Relaxed structures: Mo6Al7

A uniaxial stress strained Mo6Al7 along [0001]. Positive strain is tensile. The atoms and the rest of the lattice relaxed, so that the only stress is the imposed one.

Mo6Al7 (R-3m), relaxed in r2SCAN+D3(BJ):
{"group": "R-3m", "cell": {"a": 5.0, "c": 26.29}, "sites": [["Al", "3a", 0, 0, 0], ["Al", "18h", 0.0045, 0.5022, 0.4126], ["Mo", "6c", 0, 0, 0.1665], ["Mo", "6c", 0, 0, 0.3531], ["Mo", "6c", 0, 0, 0.453]]}

Mo6Al7 (R-3m), -2% uniaxial strain along [0001], relaxed in r2SCAN:
{"group": "R-3m", "cell": {"a": 5.048, "c": 25.886}, "sites": [["Al", "3a", 0, 0, 0], ["Al", "18h", 0.0052, 0.5026, 0.4127], ["Mo", "6c", 0, 0, 0.1665], ["Mo", "6c", 0, 0, 0.3528], ["Mo", "6c", 0, 0, 0.4528]]}

Mo6Al7 (R-3m), -2% uniaxial strain along [0001], relaxed in PBEsol:
{"group": "R-3m", "cell": {"a": 5.032, "c": 25.764}, "sites": [["Al", "3a", 0, 0, 0], ["Al", "18h", 0.0052, 0.5026, 0.4128], ["Mo", "6c", 0, 0, 0.1665], ["Mo", "6c", 0, 0, 0.3528], ["Mo", "6c", 0, 0, 0.4531]]}

Mo6Al7 (R-3m), -2% uniaxial strain along [0001], relaxed in r2SCAN+D3(BJ):
{"group": "R-3m", "cell": {"a": 5.022, "c": 25.762}, "sites": [["Al", "3a", 0, 0, 0], ["Al", "18h", 0.0052, 0.5026, 0.4125], ["Mo", "6c", 0, 0, 0.1665], ["Mo", "6c", 0, 0, 0.3527], ["Mo", "6c", 0, 0, 0.4529]]}

Mo6Al7 (R-3m), -1% uniaxial strain along [0001], relaxed in r2SCAN:
{"group": "R-3m", "cell": {"a": 5.036, "c": 26.15}, "sites": [["Al", "3a", 0, 0, 0], ["Al", "18h", 0.0048, 0.5024, 0.4127], ["Mo", "6c", 0, 0, 0.1665], ["Mo", "6c", 0, 0, 0.353], ["Mo", "6c", 0, 0, 0.4528]]}

Mo6Al7 (R-3m), -1% uniaxial strain along [0001], relaxed in PBEsol:
{"group": "R-3m", "cell": {"a": 5.02, "c": 26.027}, "sites": [["Al", "3a", 0, 0, 0], ["Al", "18h", 0.0049, 0.5024, 0.4128], ["Mo", "6c", 0, 0, 0.1665], ["Mo", "6c", 0, 0, 0.353], ["Mo", "6c", 0, 0, 0.4532]]}

Mo6Al7 (R-3m), -1% uniaxial strain along [0001], relaxed in r2SCAN+D3(BJ):
{"group": "R-3m", "cell": {"a": 5.011, "c": 26.025}, "sites": [["Al", "3a", 0, 0, 0], ["Al", "18h", 0.0048, 0.5024, 0.4126], ["Mo", "6c", 0, 0, 0.1665], ["Mo", "6c", 0, 0, 0.3529], ["Mo", "6c", 0, 0, 0.4529]]}

Mo6Al7 (R-3m), +1% uniaxial strain along [0001], relaxed in r2SCAN:
{"group": "R-3m", "cell": {"a": 5.015, "c": 26.679}, "sites": [["Al", "3a", 0, 0, 0], ["Al", "18h", 0.0042, 0.5021, 0.4128], ["Mo", "6c", 0, 0, 0.1666], ["Mo", "6c", 0, 0, 0.3535], ["Mo", "6c", 0, 0, 0.453]]}

Mo6Al7 (R-3m), +1% uniaxial strain along [0001], relaxed in PBEsol:
{"group": "R-3m", "cell": {"a": 4.998, "c": 26.553}, "sites": [["Al", "3a", 0, 0, 0], ["Al", "18h", 0.0042, 0.5021, 0.4129], ["Mo", "6c", 0, 0, 0.1666], ["Mo", "6c", 0, 0, 0.3535], ["Mo", "6c", 0, 0, 0.4534]]}

Mo6Al7 (R-3m), +1% uniaxial strain along [0001], relaxed in r2SCAN+D3(BJ):
{"group": "R-3m", "cell": {"a": 4.99, "c": 26.55}, "sites": [["Al", "3a", 0, 0, 0], ["Al", "18h", 0.0042, 0.5021, 0.4126], ["Mo", "6c", 0, 0, 0.1666], ["Mo", "6c", 0, 0, 0.3533], ["Mo", "6c", 0, 0, 0.4531]]}

Mo6Al7 (R-3m), +2% uniaxial strain along [0001], relaxed in r2SCAN:
{"group": "R-3m", "cell": {"a": 5.005, "c": 26.943}, "sites": [["Al", "3a", 0, 0, 0], ["Al", "18h", 0.0038, 0.5019, 0.4129], ["Mo", "6c", 0, 0, 0.1666], ["Mo", "6c", 0, 0, 0.3537], ["Mo", "6c", 0, 0, 0.4531]]}

Mo6Al7 (R-3m), +2% uniaxial strain along [0001], relaxed in PBEsol:
{"group": "R-3m", "cell": {"a": 4.988, "c": 26.816}, "sites": [["Al", "3a", 0, 0, 0], ["Al", "18h", 0.0039, 0.5019, 0.413], ["Mo", "6c", 0, 0, 0.1666], ["Mo", "6c", 0, 0, 0.3537], ["Mo", "6c", 0, 0, 0.4535]]}

Mo6Al7 (R-3m), +2% uniaxial strain along [0001], relaxed in r2SCAN+D3(BJ):
{"group": "R-3m", "cell": {"a": 4.98, "c": 26.813}, "sites": [["Al", "3a", 0, 0, 0], ["Al", "18h", 0.0039, 0.5019, 0.4127], ["Mo", "6c", 0, 0, 0.1666], ["Mo", "6c", 0, 0, 0.3535], ["Mo", "6c", 0, 0, 0.4532]]}

Mo6Al7 (R-3m), +2% uniaxial strain along [0001], other dimensions held, relaxed in r2SCAN:
{"group": "R-3m", "cell": {"a": 5.025, "c": 26.943}, "sites": [["Al", "3a", 0, 0, 0], ["Al", "18h", 0.0039, 0.502, 0.4129], ["Mo", "6c", 0, 0, 0.1666], ["Mo", "6c", 0, 0, 0.3538], ["Mo", "6c", 0, 0, 0.453]]}

Mo6Al7 (R-3m), +2% uniaxial strain along [0001], other dimensions held, relaxed in PBEsol:
{"group": "R-3m", "cell": {"a": 5.009, "c": 26.816}, "sites": [["Al", "3a", 0, 0, 0], ["Al", "18h", 0.004, 0.502, 0.4131], ["Mo", "6c", 0, 0, 0.1666], ["Mo", "6c", 0, 0, 0.3538], ["Mo", "6c", 0, 0, 0.4534]]}

Mo6Al7 (R-3m), +2% uniaxial strain along [0001], other dimensions held, relaxed in r2SCAN+D3(BJ):
{"group": "R-3m", "cell": {"a": 5.0, "c": 26.813}, "sites": [["Al", "3a", 0, 0, 0], ["Al", "18h", 0.0039, 0.502, 0.4128], ["Mo", "6c", 0, 0, 0.1666], ["Mo", "6c", 0, 0, 0.3536], ["Mo", "6c", 0, 0, 0.4531]]}
